Relaxed structures: InSbTe3

Hydrostatic pressure was applied to InSbTe3. The atoms and the lattice relaxed at each pressure.

InSbTe3 (Immm), at 2 GPa, relaxed in PBE (VASP):
{"group": "Immm", "cell": {"a": 4.352, "b": 6.197, "c": 22.703}, "sites": [["In", "4j", 0, 0.5, 0.0986], ["Sb", "4j", 0, 0.5, 0.3016], ["Te", "2b", 0, 0.5, 0.5], ["Te", "2c", 0, 0, 0.5], ["Te", "4i", 0, 0, 0.1077], ["Te", "4i", 0, 0, 0.3053]]}

InSbTe3 (Immm), at 4 GPa, relaxed in PBE (VASP):
{"group": "Immm", "cell": {"a": 4.293, "b": 6.133, "c": 22.453}, "sites": [["In", "4j", 0, 0.5, 0.0984], ["Sb", "4j", 0, 0.5, 0.3009], ["Te", "2b", 0, 0.5, 0.5], ["Te", "2c", 0, 0, 0.5], ["Te", "4i", 0, 0, 0.1073], ["Te", "4i", 0, 0, 0.3055]]}

InSbTe3 (Immm), at 6 GPa, relaxed in PBE (VASP):
{"group": "Immm", "cell": {"a": 4.242, "b": 6.077, "c": 22.251}, "sites": [["In", "4j", 0, 0.5, 0.0983], ["Sb", "4j", 0, 0.5, 0.3004], ["Te", "2b", 0, 0.5, 0.5], ["Te", "2c", 0, 0, 0.5], ["Te", "4i", 0, 0, 0.1071], ["Te", "4i", 0, 0, 0.3056]]}
